Relaxed structures: Ru6NiAl7

In Ru6NiAl7, one Al atom in 14 (next to 2 Ni and 6 Ru) was replaced by In, Sn or Hg. All runs used one cell of 28 atoms, in which the atoms and the lattice relaxed.

In substituting for Al (next to 2 Ni and 6 Ru) in Ru6NiAl7 (R-3), 1 in 14, relaxed in r2SCAN:
{"group": "R-3", "cell": {"a": 11.195, "c": 10.304}, "sites": [["Al", "3b", 0, 0, 0.5], ["Al", "18f", 0.0469, 0.8075, 0.6648], ["Al", "18f", 0.0508, 0.8083, 0.1656], ["In", "3a", 0, 0, 0], ["Ni", "6c", 0, 0, 0.256], ["Ru", "18f", 0.0462, 0.8125, 0.4134], ["Ru", "18f", 0.0484, 0.8077, 0.9127]]}

In substituting for Al (next to 2 Ni and 6 Ru) in Ru6NiAl7 (R-3), 1 in 14, relaxed in PBEsol:
{"group": "R-3", "cell": {"a": 11.168, "c": 10.286}, "sites": [["Al", "3b", 0, 0, 0.5], ["Al", "18f", 0.0465, 0.8082, 0.6655], ["Al", "18f", 0.0506, 0.8096, 0.1662], ["In", "3a", 0, 0, 0], ["Ni", "6c", 0, 0, 0.2561], ["Ru", "18f", 0.0464, 0.8116, 0.4146], ["Ru", "18f", 0.0489, 0.8072, 0.9137]]}

Sn substituting for Al (next to 2 Ni and 6 Ru) in Ru6NiAl7 (R-3), 1 in 14, relaxed in r2SCAN:
{"group": "R-3", "cell": {"a": 11.19, "c": 10.306}, "sites": [["Al", "3b", 0, 0, 0.5], ["Al", "18f", 0.0472, 0.8072, 0.6647], ["Al", "18f", 0.051, 0.807, 0.1663], ["Ni", "6c", 0, 0, 0.2551], ["Ru", "18f", 0.0461, 0.8125, 0.4132], ["Ru", "18f", 0.048, 0.8094, 0.9125], ["Sn", "3a", 0, 0, 0]]}

Sn substituting for Al (next to 2 Ni and 6 Ru) in Ru6NiAl7 (R-3), 1 in 14, relaxed in PBEsol:
{"group": "R-3", "cell": {"a": 11.165, "c": 10.288}, "sites": [["Al", "3b", 0, 0, 0.5], ["Al", "18f", 0.0469, 0.808, 0.6654], ["Al", "18f", 0.0507, 0.8079, 0.1669], ["Ni", "6c", 0, 0, 0.2551], ["Ru", "18f", 0.0463, 0.8119, 0.4142], ["Ru", "18f", 0.0484, 0.8089, 0.9135], ["Sn", "3a", 0, 0, 0]]}

Hg substituting for Al (next to 2 Ni and 6 Ru) in Ru6NiAl7 (R-3), 1 in 14, relaxed in r2SCAN:
{"group": "R-3", "cell": {"a": 11.208, "c": 10.289}, "sites": [["Al", "3b", 0, 0, 0.5], ["Al", "18f", 0.046, 0.8065, 0.6645], ["Al", "18f", 0.0526, 0.8096, 0.1657], ["Hg", "3a", 0, 0, 0], ["Ni", "6c", 0, 0, 0.2569], ["Ru", "18f", 0.045, 0.8118, 0.4132], ["Ru", "18f", 0.0498, 0.8091, 0.9129]]}

Hg substituting for Al (next to 2 Ni and 6 Ru) in Ru6NiAl7 (R-3), 1 in 14, relaxed in PBEsol:
{"group": "R-3", "cell": {"a": 11.178, "c": 10.271}, "sites": [["Al", "3b", 0, 0, 0.5], ["Al", "18f", 0.0457, 0.8073, 0.6651], ["Al", "18f", 0.0521, 0.8108, 0.1662], ["Hg", "3a", 0, 0, 0], ["Ni", "6c", 0, 0, 0.2568], ["Ru", "18f", 0.0452, 0.811, 0.4143], ["Ru", "18f", 0.0501, 0.8085, 0.9138]]}
